Relaxed structures: Ag2InSb

In Ag2InSb, every Ag atom was replaced by Ni, Cu, Pd or Au. Each began in the structure of Ag2InSb, and the atoms and the lattice relaxed within its symmetry.

Cu2InSb (P4/mmm), held on the lattice of Ag2InSb, relaxed in PBEsol (GPAW):
{"group": "P4/mmm", "cell": {"a": 4.437, "c": 4.214}, "sites": [["Cu", "2e", 0, 0.5, 0.5], ["In", "1a", 0, 0, 0], ["Sb", "1c", 0.5, 0.5, 0]]}
